Orthorhombic YScSb4 from first principles

YScSb4 was derived from YbScSb4 (Amm2; itself made from YbSb2 by substitution) by replacing Yb by Y.

The geometry is from PBE (VASP, 500 eV cutoff) under symmetry constraints. Values from the machine-learned potential PET-OMat-S follow a separate relaxation.

Computing times, on virtual CPUs of a shared server
Method | k-points | One run
PBE (VASP) | 8×9×9 | 1.8 min on 8 CPUs
PET-OMat-S | n/a | under 1 s on 1 CPU
One run is the wall time to compute the 6-atom cell from scratch, at fixed geometry with those k-points, plus any analysis of its bands, orbitals and charges, which differs between methods.

A machine-learned potential finds that this structure, once disturbed, distorts and gains at least 9 meV per atom. The density of states is a broadened average over interpolated bands, and can be 20% or more from the value at the Fermi level itself.

Property | Method and value
Formation energy (eV/atom) | PBE gives −0.588, PET-OMat-S gives −0.590
Volume per atom (Å³) | PBE gives 26.09, PET-OMat-S gives 26.04
Density of states at E_F (states/eV per atom) | PBE gives 0.51

It has no band gap in PBE, and the states at the Fermi level are mainly Sb p and Sc d.

At 0 K, PET-OMat-S finds a vibration that is very soft or unstable.

data_YScSb4
_symmetry_space_group_name_H-M 'Amm2'
_symmetry_Int_Tables_number 38
_cell_length_a 4.372
_cell_length_b 4.363
_cell_length_c 16.412
_cell_angle_alpha 90
_cell_angle_beta 90
_cell_angle_gamma 90
loop_
_atom_site_label
_atom_site_fract_x
_atom_site_fract_y
_atom_site_fract_z
Sc1 0 0 0.1068
Sb1 0.5 0 0.5723
Sb2 0 0 0.4332
Sb3 0.5 0 0.2469
Sb4 0 0 0.7449
Y1 0.5 0 0.8959